Relaxed structures: LiCrO2

Biaxial strain was applied to LiCrO2 in the (001) plane. Positive strain is tensile. The atoms and the rest of the lattice relaxed, so that the only stress is the imposed one.

LiCrO2 (C2/m), -1.5% biaxial strain in the (001) plane, spin-polarized, relaxed in PBEsol (VASP):
{"group": "C2/m", "cell": {"a": 4.78, "b": 2.861, "c": 5.113, "beta": 108.52}, "sites": [["Cr", "2d", 0, 0.5, 0.5], ["Li", "2a", 0, 0, 0], ["O", "4i", 0.2387, 0, 0.7316]]}

LiCrO2 (C2/m), -0.75% biaxial strain in the (001) plane, spin-polarized, relaxed in PBEsol (VASP):
{"group": "C2/m", "cell": {"a": 4.817, "b": 2.883, "c": 5.096, "beta": 108.65}, "sites": [["Cr", "2d", 0, 0.5, 0.5], ["Li", "2a", 0, 0, 0], ["O", "4i", 0.2383, 0, 0.7306]]}

LiCrO2 (C2/m), +0.75% biaxial strain in the (001) plane, spin-polarized, relaxed in PBEsol (VASP):
{"group": "C2/m", "cell": {"a": 4.89, "b": 2.927, "c": 5.06, "beta": 108.88}, "sites": [["Cr", "2d", 0, 0.5, 0.5], ["Li", "2a", 0, 0, 0], ["O", "4i", 0.2373, 0, 0.7285]]}

LiCrO2 (C2/m), +1.5% biaxial strain in the (001) plane, spin-polarized, relaxed in PBEsol (VASP):
{"group": "C2/m", "cell": {"a": 4.926, "b": 2.948, "c": 5.041, "beta": 108.99}, "sites": [["Cr", "2d", 0, 0.5, 0.5], ["Li", "2a", 0, 0, 0], ["O", "4i", 0.2368, 0, 0.7274]]}

LiCrO2 (C2/m), +1.5% biaxial strain in the (001) plane, other dimensions held, spin-polarized, relaxed in PBEsol (VASP):
{"group": "C2/m", "cell": {"a": 4.926, "b": 2.948, "c": 5.086, "beta": 109.02}, "sites": [["Cr", "2d", 0, 0.5, 0.5], ["Li", "2a", 0, 0, 0], ["O", "4i", 0.237, 0, 0.7263]]}
